Computed properties of Ba2P (I4/mmm)

This crystal was derived from Ba2As (I4/mmm) by replacing As by P.

How was it computed?
We optimised the atoms and lattice with plane-wave PBEsol in our DFT code, keeping the symmetry. For comparison we relaxed it with the hybrid HSE06 (our DFT code), the machine-learned potential PET-MAD-S 1.6 and r2SCAN (our DFT code).

Computing times, on virtual CPUs of a shared AMD EPYC server
Method | k-points | One run
PBEsol (our DFT code) | 8×8×8 | 31 s on 1 CPU
r2SCAN (our DFT code) | 8×8×8 | 30 s on 1 CPU
rMS-RPBEl (VASP) | 8×8×8 | not given
HSE06 (our DFT code) | 7×7×7 | 26 s on 8 CPUs
PET-MAD-S 1.6 | n/a | under 1 s on 1 CPU
One run is the wall time to compute the 6-atom cell from scratch, at fixed geometry with those k-points, plus any analysis of its bands, orbitals and charges, which differs between methods.

A machine-learned potential finds that this structure, once disturbed, distorts and gains at least 59 meV per atom. The formation energy's elemental references include orthorhombic P. HSE06 tends to make a metal's bands too wide and its moments too large, so a GGA is often nearer to measurement. The density of states is a broadened average over interpolated bands, and can be 20% or more from the value at the Fermi level itself.

Where are the atoms?
{"space_group": "I4/mmm (No. 139)", "abc_angstrom": [4.816, 4.816, 17.39], "angles": [90, 90, 90], "sites": [["P", "4e", 0, 0, 0.3689], ["Ba", "4c", 0, 0.5, 0], ["Ba", "4e", 0, 0, 0.1864]]}

What does the calculation predict?
Property | PBEsol | HSE06 | PET-MAD-S 1.6 | r2SCAN
Formation energy (eV/atom) | −0.810 | −0.846 | −0.997 | −0.948
Volume per atom (Å³) | 33.61 | 35.97 | 35.27 | 35.85
Bulk modulus (GPa) | 31 | 27 | 33 | 29
Density of states at E_F (states/eV per atom) | 0.56 | 0.39 | n/a | 0.55
Shear modulus (GPa) | 17 | 16 | 19 | 17
Debye temperature from elasticity (K) | 190 | 187 | 203 | 188
Highest phonon at Γ (cm⁻¹) | 224 | 221 | 223 | 222

It has no band gap in PBEsol, and the states at the Fermi level are mainly Ba d. It has none in HSE06 either.

What is known of its stability?
At 0 K, PBEsol finds a vibration that is very soft or unstable, though local-orbital PBEsol in the program SIESTA finds no imaginary vibration at the zone centre.